Relaxed structures: SnGeO4

One point defect at a time was put into SnGeO4: O vacancy (next to 3 Sn); Ge vacancy. The perfect cell has 24 atoms. Its lattice was held, and the atoms relaxed.

A neutral Ge vacancy in SnGeO4 (Pmn21), 24-atom cell, spin-polarized, relaxed in PBE (GPAW):
23
Lattice="-3.0823 0 -4.6312 3.0823 0 -4.6312 0 -9.3292 0" pbc="T T T"
Ge 0.006 -1.082 -9.249
O -0.309 -7.431 -7.906
O 0.027 -2.449 -7.93
Ge -1.541 -8.36 -6.806
O -0.015 -4.348 -6.046
O -0.085 -9.062 -5.879
O 1.541 -6.726 -5.772
O -1.541 -6.854 -5.596
O -1.541 -1.996 -5.47
O 1.541 -1.92 -5.471
Sn 0.016 -5.92 -4.668
Ge -0.006 -1.082 -4.618
O 1.541 -4.87 -3.768
O -1.541 -0.235 -3.753
O -1.541 -5.017 -3.691
O 1.541 -0.325 -3.637
O 0.309 -7.431 -3.274
O -0.027 -2.449 -3.298
Sn 1.541 -3.381 -2.359
Sn -1.541 -3.418 -2.318
O 0.015 -4.348 -1.415
O 0.085 -9.062 -1.248
Sn -0.016 -5.92 -0.037
